Relaxed structures: HfTa2C3

In HfTa2C3, one C atom in 15 (site 1 of 2) was replaced by N, O or P. All runs used one cell of 30 atoms, in which the atoms and the lattice relaxed.

HfTa2C3 (C2/m), relaxed in r2SCAN:
{"group": "C2/m", "cell": {"a": 5.529, "b": 9.574, "c": 3.191, "beta": 125.23}, "sites": [["C", "2d", 0, 0.5, 0.5], ["C", "4h", 0, 0.1703, 0.5], ["Hf", "2a", 0, 0, 0], ["Ta", "4g", 0, 0.3348, 0]]}

HfTa2C3 (C2/m), relaxed in PBE:
{"group": "C2/m", "cell": {"a": 5.544, "b": 9.602, "c": 3.2, "beta": 125.24}, "sites": [["C", "2d", 0, 0.5, 0.5], ["C", "4h", 0, 0.1704, 0.5], ["Hf", "2a", 0, 0, 0], ["Ta", "4g", 0, 0.3346, 0]]}

N substituting for C (site 1 of 2) in HfTa2C3 (C2/m), 1 in 15, relaxed in r2SCAN:
{"group": "C2/m", "cell": {"a": 10.581, "b": 9.576, "c": 7.814, "beta": 119.62}, "sites": [["C", "4g", 0, 0.3284, 0], ["C", "4i", 0.101, 0.5, 0.4013], ["C", "4i", 0.1991, 0, 0.8006], ["C", "8j", 0.0994, 0.1697, 0.3988], ["C", "8j", 0.201, 0.33, 0.8012], ["Hf", "2c", 0, 0, 0.5], ["Hf", "4i", 0.0995, 0.5, 0.8999], ["Hf", "4i", 0.1992, 0, 0.2956], ["N", "2a", 0, 0, 0], ["Ta", "4h", 0, 0.3351, 0.5], ["Ta", "8j", 0.1023, 0.1706, 0.8958], ["Ta", "8j", 0.2007, 0.3346, 0.3014]]}

N substituting for C (site 1 of 2) in HfTa2C3 (C2/m), 1 in 15, relaxed in PBE:
{"group": "C2/m", "cell": {"a": 10.611, "b": 9.604, "c": 7.836, "beta": 119.6}, "sites": [["C", "4g", 0, 0.3284, 0], ["C", "4i", 0.101, 0.5, 0.4012], ["C", "4i", 0.1992, 0, 0.8005], ["C", "8j", 0.0994, 0.1699, 0.3989], ["C", "8j", 0.2008, 0.3299, 0.801], ["Hf", "2c", 0, 0, 0.5], ["Hf", "4i", 0.0996, 0.5, 0.8999], ["Hf", "4i", 0.1993, 0, 0.296], ["N", "2a", 0, 0, 0], ["Ta", "4h", 0, 0.3352, 0.5], ["Ta", "8j", 0.1021, 0.1703, 0.8962], ["Ta", "8j", 0.2005, 0.3345, 0.3012]]}

O substituting for C (site 1 of 2) in HfTa2C3 (C2/m), 1 in 15, relaxed in r2SCAN:
{"group": "C2/m", "cell": {"a": 10.595, "b": 9.608, "c": 7.822, "beta": 119.81}, "sites": [["C", "4g", 0, 0.3272, 0], ["C", "4i", 0.102, 0.5, 0.4018], ["C", "4i", 0.1983, 0, 0.8012], ["C", "8j", 0.0992, 0.1694, 0.3984], ["C", "8j", 0.2025, 0.3314, 0.8017], ["Hf", "2c", 0, 0, 0.5], ["Hf", "4i", 0.0994, 0.5, 0.8993], ["Hf", "4i", 0.2026, 0, 0.2999], ["O", "2a", 0, 0, 0], ["Ta", "4h", 0, 0.3342, 0.5], ["Ta", "8j", 0.1052, 0.1767, 0.8912], ["Ta", "8j", 0.2007, 0.3336, 0.3008]]}

O substituting for C (site 1 of 2) in HfTa2C3 (C2/m), 1 in 15, relaxed in PBE:
{"group": "C2/m", "cell": {"a": 10.628, "b": 9.637, "c": 7.846, "beta": 119.78}, "sites": [["C", "4g", 0, 0.3272, 0], ["C", "4i", 0.1019, 0.5, 0.4016], ["C", "4i", 0.1985, 0, 0.8011], ["C", "8j", 0.0992, 0.1696, 0.3985], ["C", "8j", 0.2023, 0.3312, 0.8015], ["Hf", "2c", 0, 0, 0.5], ["Hf", "4i", 0.0996, 0.5, 0.8994], ["Hf", "4i", 0.2026, 0, 0.3003], ["O", "2a", 0, 0, 0], ["Ta", "4h", 0, 0.3344, 0.5], ["Ta", "8j", 0.1051, 0.1765, 0.8915], ["Ta", "8j", 0.2004, 0.3335, 0.3007]]}

P substituting for C (site 1 of 2) in HfTa2C3 (C2/m), 1 in 15, relaxed in r2SCAN:
{"group": "C2/m", "cell": {"a": 10.679, "b": 9.675, "c": 7.9, "beta": 119.5}, "sites": [["C", "4g", 0, 0.3297, 0], ["C", "4i", 0.0966, 0.5, 0.394], ["C", "4i", 0.2001, 0, 0.7988], ["C", "8j", 0.0998, 0.171, 0.4015], ["C", "8j", 0.2019, 0.332, 0.7987], ["Hf", "2c", 0, 0, 0.5], ["Hf", "4i", 0.1003, 0.5, 0.9009], ["Hf", "4i", 0.2118, 0, 0.317], ["P", "2a", 0, 0, 0], ["Ta", "4h", 0, 0.3343, 0.5], ["Ta", "8j", 0.1043, 0.1768, 0.8885], ["Ta", "8j", 0.2007, 0.3345, 0.3008]]}

P substituting for C (site 1 of 2) in HfTa2C3 (C2/m), 1 in 15, relaxed in PBE:
{"group": "C2/m", "cell": {"a": 10.708, "b": 9.704, "c": 7.922, "beta": 119.5}, "sites": [["C", "4g", 0, 0.3295, 0], ["C", "4i", 0.0965, 0.5, 0.3937], ["C", "4i", 0.2001, 0, 0.7988], ["C", "8j", 0.0998, 0.1711, 0.4015], ["C", "8j", 0.2021, 0.3321, 0.7986], ["Hf", "2c", 0, 0, 0.5], ["Hf", "4i", 0.1006, 0.5, 0.9011], ["Hf", "4i", 0.2117, 0, 0.3175], ["P", "2a", 0, 0, 0], ["Ta", "4h", 0, 0.3344, 0.5], ["Ta", "8j", 0.1044, 0.1771, 0.8888], ["Ta", "8j", 0.2003, 0.3342, 0.3004]]}
